Relaxed structures: Pt3AgCu4

A uniaxial stress strained Pt3AgCu4 along [010]. Positive strain is tensile. Indices refer to the conventional cell of the ordered crystal (Pmm2). The atoms and the rest of the lattice relaxed, so that the only stress is the imposed one.

Pt3AgCu4 (Pmm2), relaxed in r2SCAN+D3(BJ)-ATM:
{"group": "Pmm2", "cell": {"a": 2.716, "b": 7.517, "c": 5.354}, "sites": [["Ag", "1b", 0, 0.5, 0.979], ["Cu", "1a", 0, 0, 0.5066], ["Cu", "1b", 0, 0.5, 0.4961], ["Cu", "2h", 0.5, 0.2438, 0.7453], ["Pt", "1a", 0, 0, 0.9887], ["Pt", "2h", 0.5, 0.2479, 0.2695]]}

Pt3AgCu4 (Pmm2), -1% uniaxial strain along [010], relaxed in r2SCAN:
{"group": "Pmm2", "cell": {"a": 2.726, "b": 7.461, "c": 5.405}, "sites": [["Ag", "1b", 0, 0.5, 0.9793], ["Cu", "1a", 0, 0, 0.5077], ["Cu", "1b", 0, 0.5, 0.4973], ["Cu", "2h", 0.5, 0.2438, 0.7437], ["Pt", "1a", 0, 0, 0.9881], ["Pt", "2h", 0.5, 0.2475, 0.2701]]}

Pt3AgCu4 (Pmm2), -1% uniaxial strain along [010], relaxed in PBEsol:
{"group": "Pmm2", "cell": {"a": 2.708, "b": 7.41, "c": 5.38}, "sites": [["Ag", "1b", 0, 0.5, 0.9805], ["Cu", "1a", 0, 0, 0.5082], ["Cu", "1b", 0, 0.5, 0.4981], ["Cu", "2h", 0.5, 0.2448, 0.7436], ["Pt", "1a", 0, 0, 0.9892], ["Pt", "2h", 0.5, 0.2477, 0.2684]]}

Pt3AgCu4 (Pmm2), -1% uniaxial strain along [010], relaxed in r2SCAN+D3(BJ)-ATM:
{"group": "Pmm2", "cell": {"a": 2.721, "b": 7.443, "c": 5.388}, "sites": [["Ag", "1b", 0, 0.5, 0.9793], ["Cu", "1a", 0, 0, 0.5076], ["Cu", "1b", 0, 0.5, 0.4978], ["Cu", "2h", 0.5, 0.2441, 0.7438], ["Pt", "1a", 0, 0, 0.9879], ["Pt", "2h", 0.5, 0.2478, 0.2699]]}

Pt3AgCu4 (Pmm2), -1% uniaxial strain along [010], relaxed in HSE06:
{"group": "Pmm2", "cell": {"a": 2.74, "b": 7.54, "c": 5.404}, "sites": [["Ag", "1b", 0, 0.5, 0.982], ["Cu", "1a", 0, 0, 0.5064], ["Cu", "1b", 0, 0.5, 0.4938], ["Cu", "2h", 0.5, 0.2423, 0.7454], ["Pt", "1a", 0, 0, 0.9921], ["Pt", "2h", 0.5, 0.247, 0.2675]]}

Pt3AgCu4 (Pmm2), -2% uniaxial strain along [010], relaxed in r2SCAN:
{"group": "Pmm2", "cell": {"a": 2.732, "b": 7.385, "c": 5.441}, "sites": [["Ag", "1b", 0, 0.5, 0.9796], ["Cu", "1a", 0, 0, 0.5088], ["Cu", "1b", 0, 0.5, 0.4989], ["Cu", "2h", 0.5, 0.2441, 0.7422], ["Pt", "1a", 0, 0, 0.9873], ["Pt", "2h", 0.5, 0.2474, 0.2705]]}

Pt3AgCu4 (Pmm2), -2% uniaxial strain along [010], relaxed in PBEsol:
{"group": "Pmm2", "cell": {"a": 2.714, "b": 7.335, "c": 5.416}, "sites": [["Ag", "1b", 0, 0.5, 0.9806], ["Cu", "1a", 0, 0, 0.5092], ["Cu", "1b", 0, 0.5, 0.4997], ["Cu", "2h", 0.5, 0.2451, 0.7422], ["Pt", "1a", 0, 0, 0.9884], ["Pt", "2h", 0.5, 0.2476, 0.2689]]}

Pt3AgCu4 (Pmm2), -2% uniaxial strain along [010], relaxed in r2SCAN+D3(BJ)-ATM:
{"group": "Pmm2", "cell": {"a": 2.726, "b": 7.368, "c": 5.424}, "sites": [["Ag", "1b", 0, 0.5, 0.9795], ["Cu", "1a", 0, 0, 0.5087], ["Cu", "1b", 0, 0.5, 0.4994], ["Cu", "2h", 0.5, 0.2444, 0.7423], ["Pt", "1a", 0, 0, 0.9871], ["Pt", "2h", 0.5, 0.2477, 0.2703]]}

Pt3AgCu4 (Pmm2), -2% uniaxial strain along [010], relaxed in HSE06:
{"group": "Pmm2", "cell": {"a": 2.747, "b": 7.464, "c": 5.435}, "sites": [["Ag", "1b", 0, 0.5, 0.9823], ["Cu", "1a", 0, 0, 0.5072], ["Cu", "1b", 0, 0.5, 0.4953], ["Cu", "2h", 0.5, 0.2428, 0.7441], ["Pt", "1a", 0, 0, 0.9911], ["Pt", "2h", 0.5, 0.2469, 0.2679]]}

Pt3AgCu4 (Pmm2), -3% uniaxial strain along [010], relaxed in r2SCAN:
{"group": "Pmm2", "cell": {"a": 2.737, "b": 7.31, "c": 5.479}, "sites": [["Ag", "1b", 0, 0.5, 0.9798], ["Cu", "1a", 0, 0, 0.5099], ["Cu", "1b", 0, 0.5, 0.5005], ["Cu", "2h", 0.5, 0.2445, 0.7407], ["Pt", "1a", 0, 0, 0.9864], ["Pt", "2h", 0.5, 0.2472, 0.2709]]}

Pt3AgCu4 (Pmm2), -3% uniaxial strain along [010], relaxed in PBEsol:
{"group": "Pmm2", "cell": {"a": 2.72, "b": 7.26, "c": 5.453}, "sites": [["Ag", "1b", 0, 0.5, 0.9808], ["Cu", "1a", 0, 0, 0.5103], ["Cu", "1b", 0, 0.5, 0.5012], ["Cu", "2h", 0.5, 0.2454, 0.7408], ["Pt", "1a", 0, 0, 0.9875], ["Pt", "2h", 0.5, 0.2475, 0.2693]]}

Pt3AgCu4 (Pmm2), -3% uniaxial strain along [010], relaxed in r2SCAN+D3(BJ)-ATM:
{"group": "Pmm2", "cell": {"a": 2.731, "b": 7.292, "c": 5.462}, "sites": [["Ag", "1b", 0, 0.5, 0.9797], ["Cu", "1a", 0, 0, 0.5099], ["Cu", "1b", 0, 0.5, 0.501], ["Cu", "2h", 0.5, 0.2447, 0.7408], ["Pt", "1a", 0, 0, 0.9863], ["Pt", "2h", 0.5, 0.2476, 0.2707]]}

Pt3AgCu4 (Pmm2), -3% uniaxial strain along [010], relaxed in HSE06:
{"group": "Pmm2", "cell": {"a": 2.754, "b": 7.388, "c": 5.467}, "sites": [["Ag", "1b", 0, 0.5, 0.9826], ["Cu", "1a", 0, 0, 0.5082], ["Cu", "1b", 0, 0.5, 0.4968], ["Cu", "2h", 0.5, 0.2432, 0.7428], ["Pt", "1a", 0, 0, 0.9902], ["Pt", "2h", 0.5, 0.2467, 0.2683]]}

Pt3AgCu4 (Pmm2), -3% uniaxial strain along [010], other dimensions held, relaxed in r2SCAN:
{"group": "Pmm2", "cell": {"a": 2.721, "b": 7.31, "c": 5.37}, "sites": [["Ag", "1b", 0, 0.5, 0.9795], ["Cu", "1a", 0, 0, 0.5084], ["Cu", "1b", 0, 0.5, 0.5002], ["Cu", "2h", 0.5, 0.2452, 0.7427], ["Pt", "1a", 0, 0, 0.9866], ["Pt", "2h", 0.5, 0.2481, 0.2699]]}

Pt3AgCu4 (Pmm2), -3% uniaxial strain along [010], other dimensions held, relaxed in PBEsol:
{"group": "Pmm2", "cell": {"a": 2.703, "b": 7.26, "c": 5.346}, "sites": [["Ag", "1b", 0, 0.5, 0.9804], ["Cu", "1a", 0, 0, 0.5089], ["Cu", "1b", 0, 0.5, 0.5009], ["Cu", "2h", 0.5, 0.246, 0.7426], ["Pt", "1a", 0, 0, 0.9877], ["Pt", "2h", 0.5, 0.2484, 0.2685]]}

Pt3AgCu4 (Pmm2), -3% uniaxial strain along [010], other dimensions held, relaxed in r2SCAN+D3(BJ)-ATM:
{"group": "Pmm2", "cell": {"a": 2.715, "b": 7.292, "c": 5.354}, "sites": [["Ag", "1b", 0, 0.5, 0.9794], ["Cu", "1a", 0, 0, 0.5083], ["Cu", "1b", 0, 0.5, 0.5006], ["Cu", "2h", 0.5, 0.2455, 0.7428], ["Pt", "1a", 0, 0, 0.9865], ["Pt", "2h", 0.5, 0.2484, 0.2698]]}

Pt3AgCu4 (Pmm2), -3% uniaxial strain along [010], other dimensions held, relaxed in HSE06:
{"group": "Pmm2", "cell": {"a": 2.734, "b": 7.388, "c": 5.374}, "sites": [["Ag", "1b", 0, 0.5, 0.9817], ["Cu", "1a", 0, 0, 0.5074], ["Cu", "1b", 0, 0.5, 0.497], ["Cu", "2h", 0.5, 0.244, 0.7441], ["Pt", "1a", 0, 0, 0.9903], ["Pt", "2h", 0.5, 0.2476, 0.2677]]}
